Tetragonal PtPdSi2 from first principles

This crystal was derived from PtPdNi2 (Pmmm; itself made from CoPt by substitution) by replacing Ni by Si.

PBE: plane-wave DFT (VASP), gave the structure
PET-OMat-S: machine-learned potential, relaxed for itself

Computing times, on virtual CPUs of a shared Intel Xeon (Granite Rapids) server
Method | k-points | One run
PBE (VASP) | 15×11×8 | 70 s on 1 CPU
PET-OMat-S | n/a | under 1 s on 1 CPU
One run is the wall time to compute the 4-atom cell from scratch, at fixed geometry with those k-points, plus any analysis of its bands, orbitals and charges, which differs between methods.

The cell's proportions changed by 34% as it relaxed. A machine-learned potential finds that this structure, once disturbed, distorts and gains at least 226 meV per atom. The density of states is a broadened average over interpolated bands, and can be 20% or more from the value at the Fermi level itself. The Fermi velocity is from interpolated bands, which at times puts it 10 to 20% too low.

Property | PBE | PET-OMat-S
Formation energy (eV/atom) | −0.246 | −0.251
Volume per atom (Å³) | 14.51 | 14.40
Bulk modulus (GPa) | n/a | 172
Density of states at E_F (states/eV per atom) | 0.37 | n/a
Mean Fermi velocity (10⁵ m/s) | 8.1 | n/a

It has no band gap in PBE.

At 0 K, PET-OMat-S finds it unstable, with imaginary vibration in a supercell of 16 atoms (down to 72i cm⁻¹).

The crystal is tetragonal (P4/mmm). Its primitive cell in extended XYZ format, in Å:
4
Lattice="3.0923 0 0 0 3.0923 0 0 0 6.0713" pbc="T T T"
Si 0 0 4.538
Si 0 0 1.533
Pd 1.546 1.546 0
Pt 1.546 1.546 3.036